Relaxed structures: In5Al3N8

Biaxial strain was applied to In5Al3N8 in the (0001) plane. Positive strain is tensile. Indices refer to the conventional cell of the ordered crystal (P3m1). The atoms and the rest of the lattice relaxed, so that the only stress is the imposed one.

In5Al3N8 (P3m1), -1.6% biaxial strain in the (0001) plane, relaxed in PBE (Quantum ESPRESSO):
{"group": "P3m1", "cell": {"a": 3.341, "c": 22.516}, "sites": [["Al", "1a", 0, 0, 0.2543], ["Al", "1a", 0, 0, 0.4982], ["Al", "1a", 0, 0, 0.7421], ["In", "1a", 0, 0, 0.9986], ["In", "1c", "2/3", "1/3", 0.1327], ["In", "1c", "2/3", "1/3", 0.3764], ["In", "1c", "2/3", "1/3", 0.6203], ["In", "1c", "2/3", "1/3", 0.8642], ["N", "1a", 0, 0, 0.171], ["N", "1a", 0, 0, 0.415], ["N", "1a", 0, 0, 0.6588], ["N", "1a", 0, 0, 0.9029], ["N", "1c", "2/3", "1/3", 0.0371], ["N", "1c", "2/3", "1/3", 0.2789], ["N", "1c", "2/3", "1/3", 0.5228], ["N", "1c", "2/3", "1/3", 0.7666]]}

In5Al3N8 (P3m1), -0.8% biaxial strain in the (0001) plane, relaxed in PBE (Quantum ESPRESSO):
{"group": "P3m1", "cell": {"a": 3.368, "c": 22.41}, "sites": [["Al", "1a", 0, 0, 0.2544], ["Al", "1a", 0, 0, 0.4983], ["Al", "1a", 0, 0, 0.7423], ["In", "1a", 0, 0, 0.999], ["In", "1c", "2/3", "1/3", 0.1331], ["In", "1c", "2/3", "1/3", 0.3768], ["In", "1c", "2/3", "1/3", 0.6207], ["In", "1c", "2/3", "1/3", 0.8647], ["N", "1a", 0, 0, 0.1706], ["N", "1a", 0, 0, 0.4146], ["N", "1a", 0, 0, 0.6585], ["N", "1a", 0, 0, 0.9026], ["N", "1c", "2/3", "1/3", 0.0367], ["N", "1c", "2/3", "1/3", 0.2787], ["N", "1c", "2/3", "1/3", 0.5226], ["N", "1c", "2/3", "1/3", 0.7665]]}

In5Al3N8 (P3m1), +0.8% biaxial strain in the (0001) plane, relaxed in PBE (Quantum ESPRESSO):
{"group": "P3m1", "cell": {"a": 3.422, "c": 22.197}, "sites": [["Al", "1a", 0, 0, 0.2545], ["Al", "1a", 0, 0, 0.4986], ["Al", "1a", 0, 0, 0.7425], ["In", "1a", 0, 0, 0.9998], ["In", "1c", "2/3", "1/3", 0.1338], ["In", "1c", "2/3", "1/3", 0.3776], ["In", "1c", "2/3", "1/3", 0.6216], ["In", "1c", "2/3", "1/3", 0.8656], ["N", "1a", 0, 0, 0.1698], ["N", "1a", 0, 0, 0.4138], ["N", "1a", 0, 0, 0.6578], ["N", "1a", 0, 0, 0.902], ["N", "1c", "2/3", "1/3", 0.0361], ["N", "1c", "2/3", "1/3", 0.2782], ["N", "1c", "2/3", "1/3", 0.5222], ["N", "1c", "2/3", "1/3", 0.7661]]}

In5Al3N8 (P3m1), +1.6% biaxial strain in the (0001) plane, relaxed in PBE (Quantum ESPRESSO):
{"group": "P3m1", "cell": {"a": 3.449, "c": 22.089}, "sites": [["Al", "1a", 0, 0, 0.2546], ["Al", "1a", 0, 0, 0.4987], ["Al", "1a", 0, 0, 0.7427], ["In", "1a", 0, 0, 0.0002], ["In", "1c", "2/3", "1/3", 0.1341], ["In", "1c", "2/3", "1/3", 0.378], ["In", "1c", "2/3", "1/3", 0.622], ["In", "1c", "2/3", "1/3", 0.866], ["N", "1a", 0, 0, 0.1694], ["N", "1a", 0, 0, 0.4135], ["N", "1a", 0, 0, 0.6574], ["N", "1a", 0, 0, 0.9017], ["N", "1c", "2/3", "1/3", 0.0357], ["N", "1c", "2/3", "1/3", 0.278], ["N", "1c", "2/3", "1/3", 0.5221], ["N", "1c", "2/3", "1/3", 0.766]]}

In5Al3N8 (P3m1), +1.6% biaxial strain in the (0001) plane, other dimensions held, relaxed in PBE (Quantum ESPRESSO):
{"group": "P3m1", "cell": {"a": 3.449, "c": 22.305}, "sites": [["Al", "1a", 0, 0, 0.2544], ["Al", "1a", 0, 0, 0.4984], ["Al", "1a", 0, 0, 0.7425], ["In", "1a", 0, 0, 0], ["In", "1c", "2/3", "1/3", 0.1339], ["In", "1c", "2/3", "1/3", 0.3777], ["In", "1c", "2/3", "1/3", 0.6218], ["In", "1c", "2/3", "1/3", 0.8658], ["N", "1a", 0, 0, 0.1696], ["N", "1a", 0, 0, 0.4137], ["N", "1a", 0, 0, 0.6577], ["N", "1a", 0, 0, 0.902], ["N", "1c", "2/3", "1/3", 0.0359], ["N", "1c", "2/3", "1/3", 0.2782], ["N", "1c", "2/3", "1/3", 0.5222], ["N", "1c", "2/3", "1/3", 0.7662]]}
